Relaxed structures: InAu3Sn

Films of InAu3Sn were cut with (001) or (100) faces. Each has the bulk's composition, and bare surfaces. Indices refer to the conventional cell of the ordered crystal (Pmmn). The in-plane lattice was held at the bulk's, and all atoms relaxed.

InAu3Sn (Pmmn), relaxed in r2SCAN (VASP):
{"group": "Pmmn", "origin": 2, "cell": {"a": 3.908, "b": 5.595, "c": 9.769}, "sites": [["Au", "2a", 0.25, 0.25, 0.8816], ["Au", "4e", 0.25, 0.002, 0.2978], ["In", "2a", 0.25, 0.25, 0.547], ["Sn", "2b", 0.25, 0.75, 0.9044]]}

InAu3Sn (Pmmn), relaxed in PBEsol (GPAW):
{"group": "Pmmn", "origin": 2, "cell": {"a": 3.697, "b": 5.674, "c": 9.826}, "sites": [["Au", "2a", 0.25, 0.25, 0.8799], ["Au", "4e", 0.25, 0.0033, 0.2968], ["In", "2a", 0.25, 0.25, 0.5414], ["Sn", "2b", 0.25, 0.75, 0.9036]]}

The (001) surface of InAu3Sn (Pmmn), 9.8 Å film, relaxed in r2SCAN (VASP):
10
Lattice="3.9084 0 0 0 5.5964 0 0 0 20.9587" pbc="T T F"
Au 0 0 6.838
Sn 0 2.798 6.811
Au 1.954 1.407 8.485
Au 1.954 4.189 8.485
In 0 0 10.036
In 1.954 2.798 10.922
Au 0 1.391 12.474
Au 0 4.205 12.474
Sn 1.954 0 14.148
Au 1.954 2.798 14.121

The (001) surface of InAu3Sn (Pmmn), 9.8 Å film, relaxed in PBEsol (GPAW):
10
Lattice="3.6957 0 0 0 5.6753 0 0 0 20.9587" pbc="T T F"
Sn 0 2.838 6.71
Au 0 0 6.781
Au 1.848 1.432 8.463
Au 1.848 4.243 8.463
In 0 0 10.09
In 1.848 2.838 10.869
Au 0 1.405 12.495
Au 0 4.27 12.495
Sn 1.848 0 14.249
Au 1.848 2.838 14.178

The (100) surface of InAu3Sn (Pmmn), 11.1 Å film, relaxed in r2SCAN (VASP):
30
Lattice="5.5964 0 0 0 9.7678 0 0 0 22.2663" pbc="T T F"
In 0 5.567 6.038
Au 1.383 3.156 6.444
Au 4.213 3.156 6.444
Au 0 8.509 6.378
Sn 2.798 8.823 6.488
Sn 0 1.061 7.992
Au 2.798 1.231 8.206
Au 1.415 6.839 8.269
Au 4.181 6.839 8.269
In 2.798 4.446 8.409
Au 0 8.702 10.033
In 0 5.249 10.11
Sn 2.798 8.932 10.166
Au 1.39 2.844 10.302
Au 4.207 2.844 10.302
Au 1.409 6.923 11.964
Au 4.188 6.923 11.964
Sn 0 0.836 12.1
Au 2.798 1.065 12.234
In 2.798 4.519 12.157
In 0 5.322 13.857
Au 1.383 2.929 13.997
Au 4.213 2.929 13.997
Au 0 8.537 14.06
Sn 2.798 8.707 14.274
Sn 0 0.944 15.778
Au 1.415 6.612 15.822
Au 4.181 6.612 15.822
Au 2.798 1.259 15.888
In 2.798 4.201 16.228

The (100) surface of InAu3Sn (Pmmn), 11.1 Å film, relaxed in PBEsol (GPAW):
30
Lattice="5.6753 0 0 0 9.8259 0 0 0 22.2663" pbc="T T F"
In 0 5.553 6.37
Au 1.395 3.15 6.645
Au 4.28 3.15 6.645
Au 0 8.502 6.627
Sn 2.838 8.833 6.71
Sn 0 1.063 8.131
Au 2.838 1.26 8.285
In 2.838 4.491 8.533
Au 1.445 6.867 8.483
Au 4.231 6.867 8.483
Au 0 8.768 10.081
In 0 5.204 10.204
Sn 2.838 8.989 10.168
Au 1.404 2.821 10.339
Au 4.271 2.821 10.339
Au 1.433 7.005 11.928
Au 4.242 7.005 11.928
Sn 0 0.837 12.098
In 2.838 4.622 12.062
Au 2.838 1.058 12.185
In 0 5.335 13.733
Au 1.393 2.958 13.783
Au 4.282 2.958 13.783
Au 0 8.566 13.981
Sn 2.838 8.763 14.135
Sn 0 0.993 15.556
Au 2.838 1.324 15.64
Au 1.442 6.676 15.621
Au 4.233 6.676 15.621
In 2.838 4.273 15.897
